Relaxed structures: Mg2SnGeO6

In Mg2SnGeO6, one Ge atom in 4 was replaced by Si, Ga or Bi. All runs used one cell of 40 atoms, in which the atoms and the lattice relaxed.

Bi substituting for Ge in Mg2SnGeO6 (R3), 1 in 4, spin-polarized, relaxed in PBEsol (VASP):
{"group": "R3", "cell": {"a": 10.412, "c": 13.997}, "sites": [["Bi", "3a", 0, 0, 0.8615], ["Ge", "9b", 0.001, 0.5003, 0.8483], ["Mg", "3a", 0, 0, 0.3565], ["Mg", "3a", 0, 0, 0.6412], ["Mg", "9b", 0.0016, 0.5018, 0.36], ["Mg", "9b", 0.1703, 0.8279, 0.9765], ["O", "9b", 0.0013, 0.6443, 0.7564], ["O", "9b", 0.0019, 0.3194, 0.5767], ["O", "9b", 0.0203, 0.8563, 0.2472], ["O", "9b", 0.0218, 0.1882, 0.0856], ["O", "9b", 0.1539, 0.6897, 0.5875], ["O", "9b", 0.1577, 0.6704, 0.2451], ["O", "9b", 0.1587, 0.0086, 0.7481], ["O", "9b", 0.1719, 0.4795, 0.0855], ["Sn", "3a", 0, 0, 0.1473], ["Sn", "9b", 0.011, 0.506, 0.1475]]}
